Computed properties of CuGaTi2O6 (R3)

The starting structure is that of NiTiO3 (R-3), with Ni replaced by equal parts of Cu and Ga in one ordered arrangement.

Method
We optimised the atoms and lattice with plane-wave PBE in VASP, keeping the symmetry. For comparison we relaxed it with the machine-learned potential SevenNet-0.

Computing times, on virtual CPUs of a shared server
Method | k-points | One run
PBE (VASP) | 7×7×7 | 5.4 min on 1 CPU
SevenNet-0 | n/a | under 1 s on 1 CPU
One run is the wall time to compute the 10-atom cell from scratch, at fixed geometry with those k-points, plus any analysis of its bands, orbitals and charges, which differs between methods.

Properties
Property | PBE | SevenNet-0
Band gap (eV) | 0.97 | n/a
Formation energy (eV/atom) | −2.274 | −2.287
Volume per atom (Å³) | 10.48 | 10.57
Bulk modulus (GPa) | 168 | 163
Shear modulus (GPa) | 58 | 52
Debye temperature from elasticity (K) | 513 | 486

In PBE the gap is nearly direct; the valence edge is mainly Cu d; the conduction edge is mainly Ti d.

Stability
At 0 K, PBE finds no imaginary vibration at the zone centre.

Structure
The crystal is trigonal (R3). Its primitive cell in JSON:
{"lattice_angstrom": [[-1.4758, 2.5561, -4.6297], [2.9515, 0.0, -4.6297], [-1.4758, -2.5561, -4.6297]], "species": ["O", "O", "O", "O", "O", "O", "Ti", "Ti", "Cu", "Ga"], "fractional": [[0.5625, 0.9741, 0.2136], [0.2136, 0.5625, 0.9741], [0.9741, 0.2136, 0.5625], [0.4352, 0.0808, 0.7554], [0.7554, 0.4352, 0.0808], [0.0808, 0.7554, 0.4352], [0.1452, 0.1452, 0.1452], [0.8534, 0.8534, 0.8534], [0.6246, 0.6246, 0.6246], [0.3552, 0.3552, 0.3552]]}

Ti has 6 O at 1.90 to 2.12 Å; Ga has 6 O at 1.97 to 2.10 Å; Cu has 6 O at 2.03 to 2.47 Å.